Relaxed structures: PtCoO2

In PtCoO2, every Co atom was replaced by Ca or Sn. Each began in the structure of PtCoO2, and the atoms and the lattice relaxed within its symmetry.

PtCaO2 (R-3m), relaxed in PBEsol:
{"group": "R-3m", "cell": {"a": 3.28, "c": 18.84}, "sites": [["Ca", "3b", 0, 0, 0.5], ["O", "6c", 0, 0, 0.1007], ["Pt", "3a", 0, 0, 0]]}

PtSnO2 (R-3m), unstable to distortion according to a learned potential, relaxed in PBEsol:
{"group": "R-3m", "cell": {"a": 3.264, "c": 18.84}, "sites": [["O", "6c", 0, 0, 0.1071], ["Pt", "3a", 0, 0, 0], ["Sn", "3b", 0, 0, 0.5]]}
